Relaxed structures: Cd3Hg2Se2Te3

One point defect at a time was put into Cd3Hg2Se2Te3: Se vacancy (next to 1 Cd and 3 Hg); Cd vacancy (next to 1 Se and 3 Te); Te vacancy (next to 4 Cd). The perfect cell has 30 atoms. Its lattice was held, and the atoms relaxed.

A neutral Se vacancy (next to 1 Cd and 3 Hg) in Cd3Hg2Se2Te3 (Cm), 30-atom cell, relaxed in r2SCAN:
29
Lattice="-7.5109 -6.8163 0.0181 -7.5109 6.8163 0.0181 5.4857 0 -9.6189" pbc="T T T"
Cd -2.196 -2.272 -9.376
Te -1.33 4.544 -8.306
Te -1.226 -4.608 -8.23
Te -1.226 0.064 -8.23
Cd 1.639 -0.032 -7.87
Cd -5.872 2.304 -7.852
Cd -6.09 -2.272 -7.76
Te -5.259 -4.55 -6.277
Te -5.259 0.006 -6.277
Te -5.36 4.544 -6.178
Cd -2.555 4.544 -5.786
Cd -2.455 -4.439 -5.663
Cd -2.455 -0.105 -5.663
Te -9.436 -0.018 -4.168
Te -1.925 2.29 -4.186
Hg -6.729 -5.14 -3.998
Hg -6.729 0.595 -3.998
Te -2.135 -2.272 -3.945
Hg -6.885 4.544 -3.752
Se -5.984 2.383 -2.265
Se -13.495 -0.111 -2.247
Hg -5.637 -2.272 -2.069
Hg -10.795 0.132 -1.612
Hg -3.284 2.14 -1.63
Se -2.751 -0.186 -0.619
Se -10.262 2.458 -0.601
Se -10.216 -2.272 -0.458
Cd -0.17 0.019 -0.187
Cd -7.681 2.253 -0.168

A neutral Se vacancy (next to 1 Cd and 3 Hg) in Cd3Hg2Se2Te3 (Cm), 30-atom cell, relaxed in PBEsol:
29
Lattice="-7.4393 -6.7475 0.0152 -7.4393 6.7475 0.0152 5.43 0 -9.534" pbc="T T T"
Cd -2.032 -2.249 -9.433
Te -1.314 4.498 -8.25
Te -1.245 -4.567 -8.138
Te -1.245 0.069 -8.138
Cd 1.585 -0.025 -7.813
Cd -5.854 2.274 -7.798
Cd -6.011 -2.249 -7.724
Te -5.224 -4.506 -6.24
Te -5.224 0.008 -6.24
Te -5.354 4.498 -6.135
Cd -2.568 4.498 -5.768
Cd -2.465 -4.371 -5.602
Cd -2.465 -0.128 -5.602
Te -9.382 -0.017 -4.16
Te -1.942 2.266 -4.176
Hg -6.698 -5.102 -3.993
Hg -6.698 0.604 -3.993
Te -2.161 -2.249 -3.854
Hg -6.834 4.498 -3.701
Se -13.391 -0.108 -2.23
Se -5.952 2.357 -2.245
Hg -5.154 -2.249 -1.738
Hg -10.711 0.094 -1.631
Hg -3.271 2.156 -1.646
Se -2.757 -0.183 -0.639
Se -10.196 2.432 -0.623
Se -10.05 -2.249 -0.467
Cd -0.19 0.02 -0.171
Cd -7.63 2.229 -0.156

A neutral Cd vacancy (next to 1 Se and 3 Te) in Cd3Hg2Se2Te3 (Cm), 30-atom cell, relaxed in r2SCAN:
29
Lattice="-7.5109 -6.8163 0.0181 -7.5109 6.8163 0.0181 5.4857 0 -9.6189" pbc="T T T"
Te -1.118 -4.544 -8.242
Te -1.374 -0.004 -8.249
Te -1.374 4.548 -8.249
Cd 1.439 -0.092 -7.755
Cd -6.072 -2.18 -7.737
Te -5.492 0.223 -6.346
Te -5.492 4.321 -6.346
Te -5.411 -4.544 -6.245
Cd -2.584 -4.544 -5.851
Cd -2.755 0.004 -5.749
Cd -2.755 4.541 -5.749
Te -2.016 -2.279 -4.206
Te -9.526 0.007 -4.188
Te -1.993 2.272 -4.198
Hg -6.665 -0.068 -3.84
Hg -6.665 4.612 -3.84
Hg -6.679 -4.544 -3.687
Se -6.185 2.272 -2.385
Se -6.114 -2.265 -2.323
Se -13.625 -0.007 -2.305
Hg -3.575 2.272 -1.812
Hg -3.449 -2.404 -1.728
Hg -10.96 0.132 -1.71
Se -10.295 -2.263 -0.482
Se -2.784 -0.009 -0.5
Se -10.334 2.272 -0.287
Cd -7.686 2.272 -0.164
Cd -7.643 -2.359 -0.066
Cd -0.132 0.087 -0.084

A neutral Cd vacancy (next to 1 Se and 3 Te) in Cd3Hg2Se2Te3 (Cm), 30-atom cell, relaxed in PBEsol:
29
Lattice="-7.4393 -6.7475 0.0152 -7.4393 6.7475 0.0152 5.43 0 -9.534" pbc="T T T"
Te -1.048 -4.498 -8.164
Te -1.354 -0.004 -8.173
Te -1.354 4.502 -8.173
Cd -6.003 -2.148 -7.655
Cd 1.437 -0.101 -7.67
Te -5.466 0.269 -6.319
Te -5.466 4.229 -6.319
Te -5.357 -4.498 -6.192
Cd -2.556 -4.498 -5.821
Cd -2.758 -0.001 -5.713
Cd -2.758 4.5 -5.713
Te -2.007 -2.254 -4.179
Te -9.447 0.005 -4.163
Te -1.989 2.249 -4.174
Hg -6.615 -0.054 -3.813
Hg -6.615 4.552 -3.813
Hg -6.632 -4.498 -3.66
Se -6.13 2.249 -2.361
Se -6.054 -2.238 -2.311
Se -13.493 -0.011 -2.296
Hg -3.532 2.249 -1.793
Hg -3.412 -2.373 -1.712
Hg -10.851 0.124 -1.697
Se -10.184 -2.243 -0.476
Se -2.744 -0.006 -0.491
Se -10.253 2.249 -0.258
Cd -7.623 2.249 -0.153
Cd -7.55 -2.342 -0.059
Cd -0.111 0.093 -0.074

A neutral Te vacancy (next to 4 Cd) in Cd3Hg2Se2Te3 (Cm), 30-atom cell, relaxed in r2SCAN:
29
Lattice="-7.5109 -6.8163 0.0181 -7.5109 6.8163 0.0181 5.4857 0 -9.6189" pbc="T T T"
Cd -2.175 -6.575 -9.566
Cd -2.175 -2.513 -9.566
Te -1.429 -0.093 -8.211
Te -1.429 4.638 -8.211
Cd -6.136 -2.27 -7.753
Cd 1.375 -0.002 -7.771
Cd -5.466 2.272 -7.566
Cd -2.51 -4.544 -7.229
Te -5.306 -4.544 -6.26
Te -5.483 -0.062 -6.077
Te -5.483 4.606 -6.077
Cd -2.659 -0.073 -5.628
Cd -2.659 4.617 -5.628
Te -2.086 -2.523 -4.384
Te -9.597 0.251 -4.366
Te -1.956 2.272 -4.2
Hg -6.635 -4.544 -3.73
Hg -6.973 -0.126 -3.51
Hg -6.973 4.67 -3.51
Se -6.182 2.272 -2.328
Se -6.138 -2.345 -2.174
Se -13.649 0.072 -2.156
Hg -3.397 -2.219 -1.917
Hg -10.908 -0.053 -1.899
Hg -3.564 2.272 -1.845
Se -10.292 -2.296 -0.46
Se -2.781 0.024 -0.478
Se -10.284 2.272 -0.462
Cd -7.615 2.272 -0.092

A neutral Te vacancy (next to 4 Cd) in Cd3Hg2Se2Te3 (Cm), 30-atom cell, relaxed in PBEsol:
29
Lattice="-7.4393 -6.7475 0.0152 -7.4393 6.7475 0.0152 5.43 0 -9.534" pbc="T T T"
Cd -2.142 -6.188 -9.338
Cd -2.142 -2.808 -9.338
Te -1.439 -0.187 -8.236
Te -1.439 4.685 -8.236
Cd -6.111 -2.238 -7.772
Cd 1.329 -0.011 -7.788
Cd -5.414 2.249 -7.491
Cd -2.488 -4.498 -6.673
Te -5.339 -4.498 -6.254
Te -5.416 -0.093 -6.051
Te -5.416 4.592 -6.051
Cd -2.6 -0.054 -5.673
Cd -2.6 4.552 -5.673
Te -2.061 -2.471 -4.372
Te -9.5 0.222 -4.357
Te -1.947 2.249 -4.211
Hg -6.578 -4.498 -3.701
Hg -6.848 -0.096 -3.51
Hg -6.848 4.594 -3.51
Se -6.104 2.249 -2.314
Se -6.129 -6.661 -2.135
Se -6.129 -2.335 -2.135
Hg -3.442 -2.23 -1.891
Hg -10.881 -0.019 -1.875
Hg -3.487 2.249 -1.818
Se -10.151 -2.267 -0.5
Se -2.711 0.018 -0.515
Se -10.179 2.249 -0.469
Cd -7.528 2.249 -0.087
